Relaxed structures: Pt5ZnP

In Pt5ZnP, one P atom in 4 was replaced by C, S or Se. All runs used one cell of 28 atoms, in which the atoms and the lattice relaxed.

C substituting for P in Pt5ZnP (P4/mmm), 1 in 4, relaxed in PBE (VASP):
28
Lattice="0 7.9564 0.1201 -7.6909 0 0 -3.8455 4.0846 7.0521" pbc="T T T"
Pt -3.848 0.019 0.007
Pt -7.693 0.051 0.015
Pt -7.693 5.969 2.012
Pt -3.848 2.009 2.063
Pt -5.839 3.893 2.086
Pt -1.857 3.893 2.086
Pt -3.848 5.867 2.101
Pt -5.733 7.868 2.136
Pt -1.963 7.868 2.136
Pt -7.693 1.785 2.232
P -3.848 3.981 3.535
P -7.693 4.184 3.558
P -3.848 8.009 3.579
C -7.693 8.56 3.99
Pt -9.448 8.052 4.922
Pt -5.939 8.052 4.922
Pt -9.687 4.089 5.011
Pt -5.699 4.089 5.011
Pt -7.693 6.007 5.033
Pt -3.848 6.147 4.99
Pt -3.848 9.946 5.103
Pt -7.693 10.194 5.175
Zn -9.615 6.058 7.066
Zn -5.771 6.058 7.066
Pt -7.693 8.043 7.102
Pt -3.848 7.958 7.06
Zn -9.643 10.016 7.129
Zn -5.744 10.016 7.129

S substituting for P in Pt5ZnP (P4/mmm), 1 in 4, relaxed in PBE (VASP):
{"group": "I4/mmm", "cell": {"a": 7.861, "c": 13.944}, "sites": [["P", "2b", 0, 0, 0.5], ["P", "4c", 0, 0.5, 0], ["Pt", "4d", 0, 0.5, 0.25], ["Pt", "4e", 0, 0, 0.2508], ["Pt", "16n", 0, 0.25, 0.3959], ["Pt", "16n", 0, 0.2511, 0.1066], ["S", "2a", 0, 0, 0], ["Zn", "8f", 0.25, 0.25, 0.25]]}

Se substituting for P in Pt5ZnP (P4/mmm), 1 in 4, relaxed in PBE (VASP):
{"group": "I4/mmm", "cell": {"a": 7.884, "c": 14.033}, "sites": [["P", "2b", 0, 0, 0.5], ["P", "4c", 0, 0.5, 0], ["Pt", "4d", 0, 0.5, 0.25], ["Pt", "4e", 0, 0, 0.2517], ["Pt", "16n", 0, 0.2495, 0.3964], ["Pt", "16n", 0, 0.2546, 0.11], ["Se", "2a", 0, 0, 0], ["Zn", "8f", 0.25, 0.25, 0.25]]}
